Relaxed structures: BaSnO3

A uniaxial stress strained BaSnO3 along [001]. Positive strain is tensile. The atoms and the rest of the lattice relaxed, so that the only stress is the imposed one.

BaSnO3 (Pm-3m), -0.5% uniaxial strain along [001], relaxed in PBE (Quantum ESPRESSO):
{"group": "P4/mmm", "cell": {"a": 4.19, "c": 4.164}, "sites": [["Ba", "1a", 0, 0, 0], ["O", "1c", 0.5, 0.5, 0], ["O", "2e", 0, 0.5, 0.5], ["Sn", "1d", 0.5, 0.5, 0.5]]}

BaSnO3 (Pm-3m), -1% uniaxial strain along [001], relaxed in PBE (Quantum ESPRESSO):
{"group": "P4/mmm", "cell": {"a": 4.195, "c": 4.143}, "sites": [["Ba", "1a", 0, 0, 0], ["O", "1c", 0.5, 0.5, 0], ["O", "2e", 0, 0.5, 0.5], ["Sn", "1d", 0.5, 0.5, 0.5]]}

BaSnO3 (Pm-3m), -1.5% uniaxial strain along [001], relaxed in PBE (Quantum ESPRESSO):
{"group": "P4/mmm", "cell": {"a": 4.2, "c": 4.122}, "sites": [["Ba", "1a", 0, 0, 0], ["O", "1c", 0.5, 0.5, 0], ["O", "2e", 0, 0.5, 0.5], ["Sn", "1d", 0.5, 0.5, 0.5]]}

BaSnO3 (Pm-3m), -1.5% uniaxial strain along [001], other dimensions held, relaxed in PBE (Quantum ESPRESSO):
{"group": "P4/mmm", "cell": {"a": 4.185, "c": 4.122}, "sites": [["Ba", "1a", 0, 0, 0], ["O", "1c", 0.5, 0.5, 0], ["O", "2e", 0, 0.5, 0.5], ["Sn", "1d", 0.5, 0.5, 0.5]]}
